Relaxed structures: Ni3Pd3Sn2

Shear strain was applied to Ni3Pd3Sn2 between [001] and [010]. The strain is the decrease of the right angle between them, in hundredths of a radian. Indices refer to the conventional cell of the ordered crystal (P21/m). Only the atoms relaxed in the strained cells.

Ni3Pd3Sn2 (P21/m), relaxed in r2SCAN (VASP):
{"group": "P2_1/m", "cell": {"a": 4.686, "b": 5.592, "c": 8.839, "beta": 91.81}, "sites": [["Ni", "2e", 0.1929, 0.75, 0.8853], ["Ni", "4f", 0.3416, 0.5017, 0.115], ["Pd", "2e", 0.2066, 0.75, 0.3552], ["Pd", "4f", 0.2959, 0.5028, 0.6282], ["Sn", "2e", 0.1686, 0.25, 0.8881], ["Sn", "2e", 0.203, 0.25, 0.355]]}

Ni3Pd3Sn2 (P21/m), relaxed in PBEsol (VASP):
{"group": "P2_1/m", "cell": {"a": 4.677, "b": 5.543, "c": 8.758, "beta": 90.99}, "sites": [["Ni", "2e", 0.1958, 0.75, 0.8852], ["Ni", "4f", 0.3399, 0.5025, 0.1162], ["Pd", "2e", 0.1971, 0.75, 0.359], ["Pd", "4f", 0.3074, 0.5026, 0.63], ["Sn", "2e", 0.1679, 0.25, 0.8882], ["Sn", "2e", 0.1917, 0.25, 0.3581]]}

Ni3Pd3Sn2 (P21/m), relaxed in SG4 (VASP):
{"group": "P2_1/m", "cell": {"a": 4.677, "b": 5.541, "c": 8.758, "beta": 90.77}, "sites": [["Ni", "2e", 0.1954, 0.75, 0.885], ["Ni", "4f", 0.3385, 0.5024, 0.1165], ["Pd", "2e", 0.1943, 0.75, 0.3602], ["Pd", "4f", 0.3104, 0.5026, 0.6304], ["Sn", "2e", 0.1686, 0.25, 0.8879], ["Sn", "2e", 0.189, 0.25, 0.3591]]}

Ni3Pd3Sn2 (P21/m), +1.5% shear strain between [001] and [010], relaxed in r2SCAN (VASP):
{"group": "P-1", "cell": {"a": 4.685, "b": 5.592, "c": 8.84, "alpha": 89.14, "beta": 88.18, "gamma": 89.98}, "sites": [["Ni", "2i", 0.1928, 0.2489, 0.1147], ["Ni", "2i", 0.3411, 0.4984, 0.8851], ["Ni", "2i", 0.3423, 0.0019, 0.8847], ["Pd", "2i", 0.2065, 0.2505, 0.6447], ["Pd", "2i", 0.2958, 0.002, 0.3723], ["Pd", "2i", 0.2963, 0.4965, 0.3712], ["Sn", "2i", 0.1685, 0.7494, 0.1118], ["Sn", "2i", 0.2029, 0.7503, 0.645]]}

Ni3Pd3Sn2 (P21/m), +1.5% shear strain between [001] and [010], relaxed in PBEsol (VASP):
{"group": "P-1", "cell": {"a": 4.677, "b": 5.544, "c": 8.758, "alpha": 89.14, "beta": 89.01, "gamma": 89.99}, "sites": [["Ni", "2i", 0.1957, 0.2491, 0.1148], ["Ni", "2i", 0.3394, 0.4978, 0.884], ["Ni", "2i", 0.3405, 0.0029, 0.8836], ["Pd", "2i", 0.1967, 0.2505, 0.6409], ["Pd", "2i", 0.3076, 0.0019, 0.3704], ["Pd", "2i", 0.3081, 0.4966, 0.3695], ["Sn", "2i", 0.1679, 0.7495, 0.1118], ["Sn", "2i", 0.1913, 0.7504, 0.6419]]}

Ni3Pd3Sn2 (P21/m), +1.5% shear strain between [001] and [010], relaxed in SG4 (VASP):
{"group": "P-1", "cell": {"a": 4.678, "b": 5.541, "c": 8.758, "alpha": 89.14, "beta": 89.22, "gamma": 89.99}, "sites": [["Ni", "2i", 0.1953, 0.2492, 0.1151], ["Ni", "2i", 0.3382, 0.4979, 0.8837], ["Ni", "2i", 0.3392, 0.0028, 0.8833], ["Pd", "2i", 0.1941, 0.2505, 0.6398], ["Pd", "2i", 0.3103, 0.0019, 0.37], ["Pd", "2i", 0.3108, 0.4967, 0.3692], ["Sn", "2i", 0.1684, 0.7495, 0.1121], ["Sn", "2i", 0.1888, 0.7504, 0.6409]]}

Ni3Pd3Sn2 (P21/m), +3% shear strain between [001] and [010], relaxed in r2SCAN (VASP):
{"group": "P-1", "cell": {"a": 4.685, "b": 5.593, "c": 8.84, "alpha": 88.28, "beta": 88.18, "gamma": 89.96}, "sites": [["Ni", "2i", 0.1927, 0.2478, 0.1147], ["Ni", "2i", 0.3407, 0.4983, 0.8853], ["Ni", "2i", 0.3431, 0.0023, 0.8844], ["Pd", "2i", 0.2051, 0.2509, 0.6445], ["Pd", "2i", 0.297, 0.0013, 0.3727], ["Pd", "2i", 0.298, 0.4958, 0.3705], ["Sn", "2i", 0.1683, 0.7487, 0.1116], ["Sn", "2i", 0.2015, 0.7506, 0.645]]}

Ni3Pd3Sn2 (P21/m), +3% shear strain between [001] and [010], relaxed in PBEsol (VASP):
{"group": "P-1", "cell": {"a": 4.677, "b": 5.544, "c": 8.759, "alpha": 88.28, "beta": 89.01, "gamma": 89.97}, "sites": [["Ni", "2i", 0.1956, 0.2482, 0.1149], ["Ni", "2i", 0.339, 0.498, 0.8842], ["Ni", "2i", 0.3412, 0.0035, 0.8834], ["Pd", "2i", 0.1954, 0.2511, 0.6407], ["Pd", "2i", 0.3086, 0.0011, 0.3708], ["Pd", "2i", 0.3097, 0.4958, 0.3689], ["Sn", "2i", 0.1676, 0.7489, 0.1116], ["Sn", "2i", 0.1901, 0.7508, 0.642]]}

Ni3Pd3Sn2 (P21/m), +3% shear strain between [001] and [010], relaxed in SG4 (VASP):
{"group": "P-1", "cell": {"a": 4.678, "b": 5.541, "c": 8.759, "alpha": 88.28, "beta": 89.22, "gamma": 89.97}, "sites": [["Ni", "2i", 0.1951, 0.2485, 0.1151], ["Ni", "2i", 0.3379, 0.4981, 0.8838], ["Ni", "2i", 0.3399, 0.0034, 0.8831], ["Pd", "2i", 0.193, 0.251, 0.6396], ["Pd", "2i", 0.3111, 0.0011, 0.3703], ["Pd", "2i", 0.3122, 0.4959, 0.3687], ["Sn", "2i", 0.1682, 0.7491, 0.112], ["Sn", "2i", 0.1877, 0.7508, 0.641]]}

Ni3Pd3Sn2 (P21/m), +4.5% shear strain between [001] and [010], relaxed in r2SCAN (VASP):
{"group": "P-1", "cell": {"a": 4.685, "b": 5.594, "c": 8.842, "alpha": 87.42, "beta": 88.18, "gamma": 89.94}, "sites": [["Ni", "2i", 0.1923, 0.2466, 0.1148], ["Ni", "2i", 0.3404, 0.4983, 0.8855], ["Ni", "2i", 0.3442, 0.0029, 0.8842], ["Pd", "2i", 0.2032, 0.2514, 0.6442], ["Pd", "2i", 0.2985, 0.0005, 0.373], ["Pd", "2i", 0.3, 0.495, 0.3698], ["Sn", "2i", 0.1678, 0.748, 0.1113], ["Sn", "2i", 0.1997, 0.751, 0.6451]]}

Ni3Pd3Sn2 (P21/m), +4.5% shear strain between [001] and [010], relaxed in PBEsol (VASP):
{"group": "P-1", "cell": {"a": 4.677, "b": 5.545, "c": 8.76, "alpha": 87.42, "beta": 89.01, "gamma": 89.96}, "sites": [["Ni", "2i", 0.1953, 0.2473, 0.115], ["Ni", "2i", 0.3388, 0.4982, 0.8843], ["Ni", "2i", 0.3422, 0.0043, 0.8832], ["Pd", "2i", 0.1935, 0.2517, 0.6403], ["Pd", "2i", 0.3101, 0.0002, 0.371], ["Pd", "2i", 0.3119, 0.495, 0.3682], ["Sn", "2i", 0.1672, 0.7484, 0.1114], ["Sn", "2i", 0.1883, 0.7513, 0.642]]}

Ni3Pd3Sn2 (P21/m), +4.5% shear strain between [001] and [010], relaxed in SG4 (VASP):
{"group": "P-1", "cell": {"a": 4.678, "b": 5.542, "c": 8.76, "alpha": 87.42, "beta": 89.22, "gamma": 89.96}, "sites": [["Ni", "2i", 0.1948, 0.2476, 0.1151], ["Ni", "2i", 0.3376, 0.4984, 0.884], ["Ni", "2i", 0.3407, 0.0042, 0.8829], ["Pd", "2i", 0.191, 0.2517, 0.6392], ["Pd", "2i", 0.3127, 0.0003, 0.3705], ["Pd", "2i", 0.3145, 0.4951, 0.368], ["Sn", "2i", 0.1678, 0.7485, 0.1118], ["Sn", "2i", 0.1858, 0.7513, 0.641]]}
